Computed properties of PdNi7 (R-3m)

The starting structure is that of Ni (Fm-3m), with 1/8 of the Ni replaced by Pd in one ordered arrangement.

Our DFT code relaxed the cell in PBEsol, with our DFT code's soft PAW datasets, plane waves to 420 eV, Gaussian smearing of 0.1 eV. That geometry also served for r2SCAN (VASP). A copy was also relaxed with the machine-learned potential PET-OMat-S.

Computing times, on virtual CPUs of a shared AMD EPYC server
Method | k-points | One run
PBEsol (our DFT code) | 17×17×17 | 81 s on 6 CPUs
r2SCAN (VASP) | 17×17×17 | not given
MS-PBEl (VASP) | 17×17×17 | not given
PET-OMat-S | n/a | under 1 s on 1 CPU
PBEsol+DMFT (w2dynamics) | 16×16×16 | not given
One run is the wall time to compute the 8-atom cell from scratch, at fixed geometry with those k-points, plus any analysis of its bands, orbitals and charges, which differs between methods. DMFT's k-points and times are for primitive cells, which can have fewer atoms, and one run covers its bands and all the iterations of its loop.

The density of states is a broadened average over interpolated bands, and can be 20% or more from the value at the Fermi level itself. Bulk PdNi7 was computed with parallel spins. At its relaxed geometry under PBEsol, one antiparallel start ends within 15 meV per magnetic atom, so the true order is left open. The k-mesh alone can make changes of about 3% in the density of states, so its trend here is hardly resolved.

Formation energy (eV/atom): PBEsol gives 0.056, PET-OMat-S gives 0.048
Bulk modulus (GPa): PET-OMat-S gives 198
Density of states within 0.4 eV of E_F (states/eV per atom): PBEsol gives 1.50, r2SCAN gives 1.19

At 0 K, PBEsol finds no imaginary vibration at the zone centre. In PBEsol it is unstable against its elements.

The crystal is trigonal (R-3m). Its primitive cell in JSON:
{"lattice_angstrom": [[-2.5123, 0.0, 0.0], [1.2562, -2.1758, 0.0], [1.2562, 0.7253, 16.1545]], "species": ["Ni", "Ni", "Ni", "Ni", "Ni", "Ni", "Ni", "Pd"], "fractional": [[0.2521, 0.126, 0.3781], [0.0, 0.5, 0.5], [0.7479, 0.874, 0.6219], [0.4958, 0.2479, 0.7437], [0.2431, 0.6215, 0.8646], [0.7569, 0.3785, 0.1354], [0.5042, 0.7521, 0.2563], [0.0, 0.0, 0.0]]}